Relaxed structures: W2MoS5Se

Sheets with different numbers of layers were taken from layered W2MoS5Se, stacked as in the bulk. Each sheet stands free in vacuum, and its atoms and in-plane lattice relaxed.

A sheet of W2MoS5Se (Cm), 1 layer, relaxed in PBE+D3(BJ) (VASP):
9
Lattice="8.4024 -0.0003 0 -0.6015 3.1221 0 0 0 16.3092" pbc="T T F"
Se 0.608 1.736 6.488
S 3.644 0.702 6.674
S 5.992 2.773 6.67
W 1.833 0.353 8.222
Mo 7.193 1.386 8.224
W 4.223 2.432 8.249
S 3.616 0.697 9.814
S 0.612 1.737 9.764
S 6.02 2.779 9.804

A sheet of W2MoS5Se (Cm), 2 layers, relaxed in PBE+D3(BJ) (VASP):
18
Lattice="8.4008 -0.0002 0 -0.6013 3.1212 0 0 0 22.4014" pbc="T T F"
Se 0.602 1.734 6.473
S 3.642 0.702 6.657
S 5.989 2.772 6.66
W 1.833 0.353 8.204
Mo 7.189 1.385 8.215
W 4.217 2.431 8.235
S 0.618 1.738 9.742
S 3.611 0.696 9.799
S 6.009 2.776 9.79
Se 0.028 0.005 12.606
S 5.412 1.043 12.774
S 2.455 2.092 12.778
W 3.64 0.701 14.349
W 0.651 1.744 14.334
Mo 6.008 2.776 14.33
S 0.029 0.006 15.874
S 5.435 1.047 15.907
S 2.437 2.088 15.918
